Relaxed structures: AlB5N6

Hydrostatic pressure was applied to AlB5N6. The atoms and the lattice relaxed at each pressure.

AlB5N6 (P3m1), relaxed in PBEsol (VASP):
{"group": "P3m1", "cell": {"a": 2.639, "c": 13.155}, "sites": [["Al", "1b", "1/3", "2/3", 0.501], ["B", "1b", "1/3", "2/3", 0.1574], ["B", "1b", "1/3", "2/3", 0.8393], ["B", "1c", "2/3", "1/3", 0.3168], ["B", "1c", "2/3", "1/3", 0.6801], ["B", "1c", "2/3", "1/3", 0.9983], ["N", "1b", "1/3", "2/3", 0.0387], ["N", "1b", "1/3", "2/3", 0.3565], ["N", "1b", "1/3", "2/3", 0.7206], ["N", "1c", "2/3", "1/3", 0.1977], ["N", "1c", "2/3", "1/3", 0.5641], ["N", "1c", "2/3", "1/3", 0.8796]]}

AlB5N6 (P3m1), at 3 GPa, relaxed in PBEsol (VASP):
{"group": "P3m1", "cell": {"a": 2.63, "c": 13.12}, "sites": [["Al", "1b", "1/3", "2/3", 0.5008], ["B", "1b", "1/3", "2/3", 0.1575], ["B", "1b", "1/3", "2/3", 0.8393], ["B", "1c", "2/3", "1/3", 0.3169], ["B", "1c", "2/3", "1/3", 0.6802], ["B", "1c", "2/3", "1/3", 0.9984], ["N", "1b", "1/3", "2/3", 0.0387], ["N", "1b", "1/3", "2/3", 0.3564], ["N", "1b", "1/3", "2/3", 0.7206], ["N", "1c", "2/3", "1/3", 0.1977], ["N", "1c", "2/3", "1/3", 0.5641], ["N", "1c", "2/3", "1/3", 0.8796]]}

AlB5N6 (P3m1), at 6 GPa, relaxed in PBEsol (VASP):
{"group": "P3m1", "cell": {"a": 2.622, "c": 13.087}, "sites": [["Al", "1b", "1/3", "2/3", 0.5007], ["B", "1b", "1/3", "2/3", 0.1575], ["B", "1b", "1/3", "2/3", 0.8393], ["B", "1c", "2/3", "1/3", 0.3169], ["B", "1c", "2/3", "1/3", 0.6802], ["B", "1c", "2/3", "1/3", 0.9984], ["N", "1b", "1/3", "2/3", 0.0387], ["N", "1b", "1/3", "2/3", 0.3564], ["N", "1b", "1/3", "2/3", 0.7206], ["N", "1c", "2/3", "1/3", 0.1977], ["N", "1c", "2/3", "1/3", 0.5641], ["N", "1c", "2/3", "1/3", 0.8796]]}

AlB5N6 (P3m1), at 9 GPa, relaxed in PBEsol (VASP):
{"group": "P3m1", "cell": {"a": 2.615, "c": 13.055}, "sites": [["Al", "1b", "1/3", "2/3", 0.5005], ["B", "1b", "1/3", "2/3", 0.1575], ["B", "1b", "1/3", "2/3", 0.8394], ["B", "1c", "2/3", "1/3", 0.3169], ["B", "1c", "2/3", "1/3", 0.6802], ["B", "1c", "2/3", "1/3", 0.9984], ["N", "1b", "1/3", "2/3", 0.0387], ["N", "1b", "1/3", "2/3", 0.3564], ["N", "1b", "1/3", "2/3", 0.7206], ["N", "1c", "2/3", "1/3", 0.1977], ["N", "1c", "2/3", "1/3", 0.5642], ["N", "1c", "2/3", "1/3", 0.8796]]}
